Cr2HfAlN4 (P2/m)

Cr2HfAlN4 was modelled from Cr2HfTiN4 (P2/m; itself made from TiN by substitution) by replacing Ti by Al.

We optimised the atoms and lattice with plane-wave PBE in VASP, keeping the symmetry. For comparison we relaxed it with the machine-learned potential PET-OMat-S.

Computing times, on virtual CPUs of a shared server
Method | k-points | One run
PBE (VASP) | 7×11×7 | 3.6 min on 4 CPUs
r2SCAN (VASP) | 7×11×7 | 7 min on 4 CPUs
PET-OMat-S | n/a | under 1 s on 1 CPU
One run is the wall time to compute the 8-atom cell from scratch, at fixed geometry with those k-points, plus any analysis of its bands, orbitals and charges, which differs between methods.

The density of states is a broadened average over interpolated bands, and can be 20% or more from the value at the Fermi level itself. Bulk Cr2HfAlN4 was computed with parallel spins. At its relaxed geometry under PBE, the lower of two antiparallel starts ends about 20 meV per magnetic atom higher, and no other order was tried.

data_Cr2HfAlN4
_symmetry_space_group_name_H-M 'P2/m'
_symmetry_Int_Tables_number 10
_cell_length_a 5.118
_cell_length_b 3.041
_cell_length_c 5.266
_cell_angle_alpha 90
_cell_angle_beta 110.17
_cell_angle_gamma 90
loop_
_atom_site_label
_atom_site_fract_x
_atom_site_fract_y
_atom_site_fract_z
N1 0.7423 0 0.2331
N2 0.2471 0.5 0.2346
Al1 0 0 0
Cr1 0.5 0.5 0
Cr2 0.5 0 0.5
Hf1 0 0.5 0.5

Property | PBE | PET-OMat-S
Formation energy (eV/atom) | −0.908 | −0.958
Spin moment per atom (μB) | 0.63 | n/a
Volume per atom (Å³) | 9.61 | 9.52
Bulk modulus (GPa) | n/a | 256
Density of states at E_F (states/eV per atom) | 0.17 | n/a

It has no band gap in PBE, and the states at the Fermi level are mainly Cr d.

At 0 K, PET-OMat-S finds no imaginary vibration in a supercell of 64 atoms.